Relaxed structures: WMoS3Se

Shear strain was applied to WMoS3Se between [001] and [010]. The strain is the decrease of the right angle between them, in hundredths of a radian. Indices refer to the conventional cell of the ordered crystal (Cm). Only the atoms relaxed in the strained cells.

WMoS3Se (Cm), +2.25% shear strain between [001] and [010], relaxed in r2SCAN+D3(BJ) (VASP):
6
Lattice="0.0361 3.2059 0 5.5461 0.0624 -0.0023 -0.9401 -1.6134 -6.2677" pbc="T T T"
Mo 1.83 0.015 -6.246
W -0.881 1.589 -6.242
S 3.699 0.046 -4.725
S 0.948 1.614 -4.687
Se 4.638 1.659 -1.682
S 1.846 0.021 -1.521

WMoS3Se (Cm), +2.25% shear strain between [001] and [010], relaxed in PBE+D3(BJ) (VASP):
6
Lattice="0.0359 3.1886 0 5.5153 0.0621 0.0006 -0.9381 -1.6047 -6.1211" pbc="T T T"
Mo 1.817 0.014 -6.097
W -0.88 1.58 -6.093
S 3.671 0.047 -4.562
S 0.943 1.606 -4.527
Se 4.61 1.649 -1.696
S 1.839 0.021 -1.532

WMoS3Se (Cm), +4.5% shear strain between [001] and [010], relaxed in r2SCAN+D3(BJ) (VASP):
6
Lattice="0.0721 3.2059 0 5.5461 0.1248 -0.0023 -0.9582 -1.6238 -6.2677" pbc="T T T"
Mo 1.83 0.029 -6.246
W -0.863 1.575 -6.242
S 3.699 0.093 -4.725
S 0.965 1.625 -4.687
Se 4.656 1.715 -1.682
S 1.845 0.041 -1.521

WMoS3Se (Cm), +4.5% shear strain between [001] and [010], relaxed in PBE+D3(BJ) (VASP):
6
Lattice="0.0717 3.1886 0 5.5153 0.1241 0.0006 -0.9561 -1.615 -6.1211" pbc="T T T"
Mo 1.818 0.029 -6.097
W -0.862 1.566 -6.093
S 3.671 0.093 -4.562
S 0.96 1.618 -4.528
Se 4.628 1.705 -1.696
S 1.838 0.042 -1.531

WMoS3Se (Cm), +6.75% shear strain between [001] and [010], relaxed in r2SCAN+D3(BJ) (VASP):
6
Lattice="0.1082 3.2059 0 5.5461 0.1872 -0.0023 -0.9762 -1.6342 -6.2677" pbc="T T T"
Mo 1.832 0.044 -6.246
W -0.844 1.561 -6.242
S 3.699 0.14 -4.725
S 0.983 1.637 -4.688
Se 4.674 1.77 -1.682
S 1.845 0.062 -1.52

WMoS3Se (Cm), +6.75% shear strain between [001] and [010], relaxed in PBE+D3(BJ) (VASP):
6
Lattice="0.1076 3.1886 0 5.5153 0.1862 0.0006 -0.974 -1.6253 -6.1211" pbc="T T T"
Mo 1.819 0.043 -6.097
W -0.844 1.551 -6.093
S 3.671 0.14 -4.563
S 0.977 1.63 -4.528
Se 4.646 1.76 -1.696
S 1.838 0.063 -1.53
